Crystal record: NiAl3O6 (Pc)

The starting structure is that of CrAl3O6 (Pc), with Cr replaced by Ni.

VASP relaxed the atoms and the lattice in PBE+U, with PBE PAW potentials (O, Al, Ni_pv), a 520 eV cutoff, Gaussian smearing of 0.05 eV, U = 6.2 eV on Ni d and 5×5×3 k-points along the computed cell's own vectors. r2SCAN was run once at that geometry, with no U, from the same starting spins. The spins are collinear and spin–orbit coupling is left out, so no moment has an orbital part. An atom's moment is the part within a sphere round it, so the atoms' moments needn't add up to the cell's. In a test, such moments on V to Ni lay typically 0.2 to 0.4 μB from measured ordered moments. In a test, a search of spin orders like the one below ended with antiparallel spins for three in four known antiferromagnets, and with parallel ones for seven in eight ferromagnets.

Computing times, on virtual CPUs of a shared Intel Xeon server
Method | k-points | Work | Runs | Total CPU time
PBE+U (VASP) | 5×5×3 | 1 cell of 20 atoms, relaxed | 10 | 2.3 h
r2SCAN (VASP) | 5×5×3 | 1 cell of 20 atoms, fixed geometry | 1 | 21 min
A total includes any relaxation, mostly from another method's geometry, and further runs for band edges, spin states, other properties or references, whose cells and meshes can differ.

In a metal, r2SCAN tends to overstate moments. The PBE+U formation energy is against the pure elements, each relaxed by the same method but with no U on Ni. It includes the fitted corrections of Wang et al. (2021) that the Materials Project uses: −0.687 eV for each O and −2.541 eV for each Ni. In a test on known compounds, such values lay typically 0.05 eV per atom from measured enthalpies, and over 0.18 in one case of ten. It doesn't show whether the crystal is stable against other compounds.

Property | Method and value
Net spin moment of the 20-atom cell | PBE+U gives 2.00 μB, r2SCAN gives 2.00 μB
Formation energy | PBE+U gives −2.785 eV/atom
Volume | PBE+U gives 8.99 Å³ per atom

In PBE+U the state given has parallel spins, and no gap or one of under 0.1 eV. Its spins started with sizes of 3 μB on Ni. The crystal was first relaxed from a start with parallel spins, and one other pattern of signs was then tried at that geometry. The first state is the one given. The other had antiparallel spins that cancel, and lay 94 meV per atom of Ni above it. An order that wasn't tried may lie lower. The relaxation kept the symmetry of the atoms and their starting spins. Any distortions of under 0.02 Å were then averaged out.

The crystal is monoclinic, Pc (No. 7), with a = 5.258 Å, b = 4.852 Å, c = 7.081 Å, β = 95.7°. These and the sites are of the conventional cell, and the computed one has 20 atoms.

Element | Site | Position | Spin moment in PBE+U (μB) | Spin moment in r2SCAN (μB)
O | 2a | 0.6484, 0.3381, 0.3977 | −0.15 | −0.04
O | 2a | 0.8491, 0.1356, 0.0960 | −0.06 | 0.00
O | 2a | 0.1556, 0.1574, 0.4036 | −0.03 | 0.00
O | 2a | 0.3336, 0.3462, 0.0960 | −0.04 | 0.02
O | 2a | 0.4993, 0.1895, 0.7542 | −0.07 | −0.01
O | 2a | 0.0124, 0.7032, 0.2572 | −0.03 | 0.02
Al | 2a | 0.2962, 1/2, 0.3515 | 0.00 | 0.00
Al | 2a | 0.8009, 0.0047, 0.8476 | 0.00 | 0.00
Al | 2a | 0.2042, 0.0022, 0.6467 | 0.00 | 0.00
Ni | 2a | 0.7002, 0.4981, 0.1495 | 1.43 | 1.00